Relaxed structures: BeZnSn2As4

One point defect at a time was put into BeZnSn2As4: Zn vacancy; Sn vacancy; Zn-on-Sn antisite. The perfect cell has 32 atoms. Its lattice was held, and the atoms relaxed.

A neutral Zn vacancy in BeZnSn2As4 (I-42m), 32-atom cell, relaxed in r2SCAN (VASP):
{"group": "I-4m2", "cell": {"a": 8.178, "c": 22.73}, "sites": [["As", "8i", 0, 0.2363, 0.696], ["As", "8i", 0, 0.237, 0.1966], ["As", "8i", 0, 0.2592, 0.4505], ["As", "8i", 0, 0.2625, 0.9461], ["Be", "4e", 0, 0, 0.2502], ["Be", "4f", 0, 0.5, 0.5025], ["Sn", "16j", 0.2454, 0.2506, 0.3763], ["Zn", "2a", 0, 0, 0], ["Zn", "2c", 0, 0.5, 0.25], ["Zn", "2d", 0, 0.5, 0.75]]}

A neutral Zn vacancy in BeZnSn2As4 (I-42m), 32-atom cell, relaxed in PBEsol (GPAW):
{"group": "I-4m2", "cell": {"a": 8.151, "c": 22.584}, "sites": [["As", "8i", 0, 0.2357, 0.6966], ["As", "8i", 0, 0.2383, 0.196], ["As", "8i", 0, 0.2497, 0.454], ["As", "8i", 0, 0.2636, 0.947], ["Be", "4e", 0, 0, 0.2491], ["Be", "4f", 0, 0.5, 0.5008], ["Sn", "16j", 0.2433, 0.2494, 0.3773], ["Zn", "2a", 0, 0, 0], ["Zn", "2c", 0, 0.5, 0.25], ["Zn", "2d", 0, 0.5, 0.75]]}

A neutral Sn vacancy in BeZnSn2As4 (I-42m), 32-atom cell, relaxed in r2SCAN (VASP):
{"group": "I-4", "cell": {"a": 8.178, "c": 22.73}, "sites": [["As", "8g", 0.0129, 0.7549, 0.4255], ["As", "8g", 0.0129, 0.2484, 0.1784], ["As", "8g", 0.0131, 0.261, 0.683], ["As", "8g", 0.0144, 0.7479, 0.9288], ["Be", "8g", 0.2451, 0.2536, 0.6283], ["Sn", "2a", 0, 0, 0], ["Sn", "2b", 0, 0, 0.5], ["Sn", "2c", 0, 0.5, 0.25], ["Sn", "4e", 0, 0, 0.2515], ["Sn", "4f", 0, 0.5, 0.0023], ["Zn", "8g", 0.2442, 0.7455, 0.6283]]}

A neutral Sn vacancy in BeZnSn2As4 (I-42m), 32-atom cell, relaxed in PBEsol (GPAW):
{"group": "I-4", "cell": {"a": 8.151, "c": 22.584}, "sites": [["As", "8g", 0.0125, 0.2747, 0.6869], ["As", "8g", 0.0131, 0.2467, 0.178], ["As", "8g", 0.0138, 0.746, 0.9287], ["As", "8g", 0.014, 0.7575, 0.4233], ["Be", "8g", 0.2426, 0.2564, 0.6294], ["Sn", "2a", 0, 0, 0], ["Sn", "2b", 0, 0, 0.5], ["Sn", "2c", 0, 0.5, 0.25], ["Sn", "4e", 0, 0, 0.2531], ["Sn", "4f", 0, 0.5, 0.0043], ["Zn", "8g", 0.2421, 0.745, 0.6293]]}

A neutral Zn-on-Sn antisite in BeZnSn2As4 (I-42m), 32-atom cell, relaxed in r2SCAN (VASP):
{"group": "I-4", "cell": {"a": 8.178, "c": 22.73}, "sites": [["As", "8g", 0.0131, 0.248, 0.1789], ["As", "8g", 0.0132, 0.7509, 0.4274], ["As", "8g", 0.0134, 0.7497, 0.9279], ["As", "8g", 0.0143, 0.2629, 0.6819], ["Be", "8g", 0.2454, 0.2506, 0.6268], ["Sn", "2a", 0, 0, 0], ["Sn", "2b", 0, 0, 0.5], ["Sn", "2c", 0, 0.5, 0.25], ["Sn", "4e", 0, 0, 0.2526], ["Sn", "4f", 0, 0.5, 0.0004], ["Zn", "2d", 0, 0.5, 0.75], ["Zn", "8g", 0.2445, 0.7494, 0.6276]]}

A neutral Zn-on-Sn antisite in BeZnSn2As4 (I-42m), 32-atom cell, relaxed in PBEsol (GPAW):
{"group": "I-4", "cell": {"a": 8.151, "c": 22.584}, "sites": [["As", "8g", 0.0132, 0.2477, 0.1784], ["As", "8g", 0.0132, 0.7509, 0.4268], ["As", "8g", 0.0133, 0.7497, 0.9272], ["As", "8g", 0.0146, 0.2643, 0.6817], ["Be", "8g", 0.2456, 0.2505, 0.6267], ["Sn", "2a", 0, 0, 0], ["Sn", "2b", 0, 0, 0.5], ["Sn", "2c", 0, 0.5, 0.25], ["Sn", "4e", 0, 0, 0.2529], ["Sn", "4f", 0, 0.5, 0.0004], ["Zn", "2d", 0, 0.5, 0.75], ["Zn", "8g", 0.2445, 0.7497, 0.6276]]}
